Relaxed structures: Ba4SSe3

In Ba4SSe3, every Ba atom was replaced by Ca or Sr. Each began in the structure of Ba4SSe3, and the atoms and the lattice relaxed within its symmetry.

Ba4SSe3 (Pmmm), relaxed in PBEsol:
{"group": "Pmmm", "cell": {"a": 4.59, "b": 6.5, "c": 9.188}, "sites": [["Ba", "1a", 0, 0, 0], ["Ba", "1c", 0, 0, 0.5], ["Ba", "2t", 0.5, 0.5, 0.2573], ["S", "1g", 0, 0.5, 0.5], ["Se", "1e", 0, 0.5, 0], ["Se", "2s", 0.5, 0, 0.2513]]}

Ba4SSe3 (Pmmm), relaxed in r2SCAN+SOC:
{"group": "Pmmm", "cell": {"a": 4.658, "b": 6.596, "c": 9.325}, "sites": [["Ba", "1a", 0, 0, 0], ["Ba", "1c", 0, 0, 0.5], ["Ba", "2t", 0.5, 0.5, 0.2571], ["S", "1g", 0, 0.5, 0.5], ["Se", "1e", 0, 0.5, 0], ["Se", "2s", 0.5, 0, 0.2515]]}

Ca4SSe3 (Pmmm), relaxed in r2SCAN:
{"group": "Pmmm", "cell": {"a": 4.152, "b": 5.88, "c": 8.313}, "sites": [["Ca", "1a", 0, 0, 0], ["Ca", "1c", 0, 0, 0.5], ["Ca", "2t", 0.5, 0.5, 0.2581], ["S", "1g", 0, 0.5, 0.5], ["Se", "1e", 0, 0.5, 0], ["Se", "2s", 0.5, 0, 0.2517]]}

Ca4SSe3 (Pmmm), relaxed in PBEsol:
{"group": "Pmmm", "cell": {"a": 4.106, "b": 5.815, "c": 8.222}, "sites": [["Ca", "1a", 0, 0, 0], ["Ca", "1c", 0, 0, 0.5], ["Ca", "2t", 0.5, 0.5, 0.2584], ["S", "1g", 0, 0.5, 0.5], ["Se", "1e", 0, 0.5, 0], ["Se", "2s", 0.5, 0, 0.2516]]}

Ca4SSe3 (Pmmm), relaxed in r2SCAN+SOC:
{"group": "Pmmm", "cell": {"a": 4.152, "b": 5.88, "c": 8.313}, "sites": [["Ca", "1a", 0, 0, 0], ["Ca", "1c", 0, 0, 0.5], ["Ca", "2t", 0.5, 0.5, 0.2581], ["S", "1g", 0, 0.5, 0.5], ["Se", "1e", 0, 0.5, 0], ["Se", "2s", 0.5, 0, 0.2517]]}

Sr4SSe3 (Pmmm), relaxed in PBEsol:
{"group": "Pmmm", "cell": {"a": 4.34, "b": 6.144, "c": 8.687}, "sites": [["S", "1g", 0, 0.5, 0.5], ["Se", "1e", 0, 0.5, 0], ["Se", "2s", 0.5, 0, 0.2514], ["Sr", "1a", 0, 0, 0], ["Sr", "1c", 0, 0, 0.5], ["Sr", "2t", 0.5, 0.5, 0.2576]]}

Sr4SSe3 (Pmmm), relaxed in r2SCAN+SOC:
{"group": "Pmmm", "cell": {"a": 4.393, "b": 6.221, "c": 8.795}, "sites": [["S", "1g", 0, 0.5, 0.5], ["Se", "1e", 0, 0.5, 0], ["Se", "2s", 0.5, 0, 0.2516], ["Sr", "1a", 0, 0, 0], ["Sr", "1c", 0, 0, 0.5], ["Sr", "2t", 0.5, 0.5, 0.2574]]}

Sr4SSe3 (Pmmm), held on the lattice of Ba4SSe3, relaxed in r2SCAN:
{"group": "Pmmm", "cell": {"a": 4.659, "b": 6.597, "c": 9.325}, "sites": [["S", "1g", 0, 0.5, 0.5], ["Se", "1e", 0, 0.5, 0], ["Se", "2s", 0.5, 0, 0.2526], ["Sr", "1a", 0, 0, 0], ["Sr", "1c", 0, 0, 0.5], ["Sr", "2t", 0.5, 0.5, 0.2578]]}

Sr4SSe3 (Pmmm), held on the lattice of Ba4SSe3, relaxed in PBEsol:
{"group": "Pmmm", "cell": {"a": 4.59, "b": 6.5, "c": 9.188}, "sites": [["S", "1g", 0, 0.5, 0.5], ["Se", "1e", 0, 0.5, 0], ["Se", "2s", 0.5, 0, 0.2525], ["Sr", "1a", 0, 0, 0], ["Sr", "1c", 0, 0, 0.5], ["Sr", "2t", 0.5, 0.5, 0.258]]}

Sr4SSe3 (Pmmm), held on the lattice of Ba4SSe3, relaxed in r2SCAN+SOC:
{"group": "Pmmm", "cell": {"a": 4.658, "b": 6.596, "c": 9.325}, "sites": [["S", "1g", 0, 0.5, 0.5], ["Se", "1e", 0, 0.5, 0], ["Se", "2s", 0.5, 0, 0.2526], ["Sr", "1a", 0, 0, 0], ["Sr", "1c", 0, 0, 0.5], ["Sr", "2t", 0.5, 0.5, 0.2578]]}
